Relaxed structures: NaAgH2O2

In NaAgH2O2, every Ag atom was replaced by K, Cu or Au. Each began in the structure of NaAgH2O2, and the atoms and the lattice relaxed within its symmetry.

NaAuH2O2 (Pm), held on the lattice of NaAgH2O2, relaxed in PBEsol (VASP):
{"group": "Pm", "cell": {"a": 3.348, "b": 3.421, "c": 5.648, "beta": 104.05}, "sites": [["Au", "1a", 0.1674, 0, 0.7832], ["H", "1a", 0.3019, 0, 0.4137], ["H", "1b", 0.5923, 0.5, 0.5818], ["Na", "1b", 0.8548, 0.5, 0.188], ["O", "1a", 0.4258, 0, 0.2706], ["O", "1b", 0.6579, 0.5, 0.7627]]}
